Relaxed structures: YB2

In YB2, a fraction x of the Y atoms was replaced by Hf. Every composition used one cell of 9 atoms with 3 of these sites, and the atoms and the lattice relaxed.

Y2HfB6 (R-3m), relaxed in PBE (ABINIT):
{"group": "R-3m", "cell": {"a": 5.621, "c": 11.174}, "sites": [["B", "18g", 0, 0.3372, 0.5], ["Hf", "3a", 0, 0, 0], ["Y", "6c", 0, 0, 0.334]]}
